Relaxed structures: Fe3Co2Pd

Films of Fe3Co2Pd with (110) faces were cut to different thicknesses. Each has the bulk's composition, and bare surfaces. Indices refer to the conventional cell of the ordered crystal (P4/mmm). The in-plane lattice was held at the bulk's, and all atoms relaxed.

The (110) surface of Fe3Co2Pd (P4/mmm), 3.8 Å film, spin-polarized, relaxed in PBEsol:
12
Lattice="9.5441 0 0 0 3.8423 0 0 0 14.921" pbc="T T F"
Pd 4.772 0 6.519
Fe 0 1.921 6.493
Co 1.435 0 6.554
Co 8.109 0 6.554
Fe 2.891 1.921 6.586
Fe 6.653 1.921 6.586
Fe 2.891 0 8.335
Fe 6.653 0 8.335
Fe 0 0 8.428
Co 1.435 1.921 8.367
Pd 4.772 1.921 8.402
Co 8.109 1.921 8.367

The (110) surface of Fe3Co2Pd (P4/mmm), 3.8 Å film, spin-polarized, relaxed in r2SCAN:
12
Lattice="9.3684 0 0 0 3.9573 0 0 0 14.921" pbc="T T F"
Pd 4.684 0 6.492
Fe 0 1.979 6.491
Fe 2.872 1.979 6.501
Fe 6.497 1.979 6.501
Co 1.462 0 6.553
Co 7.906 0 6.553
Fe 0 0 8.43
Fe 2.872 0 8.42
Fe 6.497 0 8.42
Co 1.462 1.979 8.368
Pd 4.684 1.979 8.429
Co 7.906 1.979 8.368

The (110) surface of Fe3Co2Pd (P4/mmm), 5.8 Å film, spin-polarized, relaxed in PBEsol:
18
Lattice="9.5441 0 0 0 3.8423 0 0 0 16.8421" pbc="T T F"
Fe 0 1.921 6.406
Pd 4.772 0 6.498
Co 1.445 0 6.561
Co 8.099 0 6.561
Fe 2.875 1.921 6.616
Fe 6.669 1.921 6.616
Fe 0 0 8.421
Fe 2.962 0 8.421
Fe 6.582 0 8.421
Co 1.38 1.921 8.421
Pd 4.772 1.921 8.421
Co 8.164 1.921 8.421
Fe 2.875 1.921 10.226
Fe 6.669 1.921 10.226
Co 1.445 0 10.281
Pd 4.772 0 10.344
Co 8.099 0 10.281
Fe 0 1.921 10.437

The (110) surface of Fe3Co2Pd (P4/mmm), 5.8 Å film, spin-polarized, relaxed in r2SCAN:
18
Lattice="9.3684 0 0 0 3.9573 0 0 0 16.8421" pbc="T T F"
Fe 0 1.979 6.406
Co 1.458 0 6.528
Pd 4.684 0 6.48
Co 7.911 0 6.528
Fe 2.853 1.979 6.47
Fe 6.515 1.979 6.47
Fe 0 0 8.421
Fe 2.895 0 8.421
Fe 6.473 0 8.421
Co 1.422 1.979 8.421
Pd 4.684 1.979 8.421
Co 7.946 1.979 8.421
Co 1.458 0 10.314
Co 7.911 0 10.314
Pd 4.684 0 10.362
Fe 0 1.979 10.436
Fe 2.853 1.979 10.372
Fe 6.515 1.979 10.372

The (110) surface of Fe3Co2Pd (P4/mmm), 7.7 Å film, spin-polarized, relaxed in PBEsol:
24
Lattice="9.5441 0 0 0 3.8423 0 0 0 18.7631" pbc="T T F"
Fe 0 1.921 6.415
Pd 4.772 0 6.518
Co 1.456 0 6.565
Co 8.088 0 6.565
Fe 2.876 1.921 6.621
Fe 6.668 1.921 6.621
Fe 0 0 8.374
Fe 2.944 0 8.448
Fe 6.6 0 8.448
Co 1.394 1.921 8.421
Pd 4.772 1.921 8.411
Co 8.151 1.921 8.421
Co 1.394 0 10.342
Co 8.151 0 10.342
Fe 2.944 1.921 10.315
Fe 6.6 1.921 10.315
Pd 4.772 0 10.353
Fe 0 1.921 10.389
Fe 2.876 0 12.142
Fe 6.668 0 12.142
Co 1.456 1.921 12.198
Pd 4.772 1.921 12.245
Co 8.088 1.921 12.198
Fe 0 0 12.348
